Relaxed structures: ZrSnS3Se

In ZrSnS3Se, every Zr atom was replaced by Ti, Ge, Mo or Hf. Each began in the structure of ZrSnS3Se, and the atoms and the lattice relaxed within its symmetry.

ZrSnS3Se (P3m1), relaxed in rVV10:
{"group": "P3m1", "cell": {"a": 3.75, "c": 11.951}, "sites": [["S", "1a", 0, 0, 0.4969], ["S", "1b", "1/3", "2/3", 0.2531], ["S", "1c", "2/3", "1/3", 0.7458], ["Se", "1a", 0, 0, 0.9968], ["Sn", "1b", "1/3", "2/3", 0.6215], ["Zr", "1c", "2/3", "1/3", 0.1359]]}

MoSnS3Se (P3m1), unstable to distortion according to a learned potential, relaxed in rVV10:
{"group": "P3m1", "cell": {"a": 3.562, "c": 11.951}, "sites": [["Mo", "1c", "2/3", "1/3", 0.1373], ["S", "1a", 0, 0, 0.4904], ["S", "1b", "1/3", "2/3", 0.2528], ["S", "1c", "2/3", "1/3", 0.7497], ["Se", "1a", 0, 0, 0], ["Sn", "1b", "1/3", "2/3", 0.6198]]}

HfSnS3Se (P3m1), relaxed in rVV10:
{"group": "P3m1", "cell": {"a": 3.734, "c": 11.975}, "sites": [["Hf", "1c", "2/3", "1/3", 0.1354], ["S", "1a", 0, 0, 0.4969], ["S", "1b", "1/3", "2/3", 0.2517], ["S", "1c", "2/3", "1/3", 0.7461], ["Se", "1a", 0, 0, 0.9984], ["Sn", "1b", "1/3", "2/3", 0.6216]]}

GeSnS3Se (P3m1), held on the lattice of ZrSnS3Se, relaxed in rVV10:
{"group": "P3m1", "cell": {"a": 3.751, "c": 11.949}, "sites": [["Ge", "1c", "2/3", "1/3", 0.1325], ["S", "1a", 0, 0, 0.4964], ["S", "1b", "1/3", "2/3", 0.2472], ["S", "1c", "2/3", "1/3", 0.7467], ["Se", "1a", 0, 0, 0.0059], ["Sn", "1b", "1/3", "2/3", 0.6213]]}
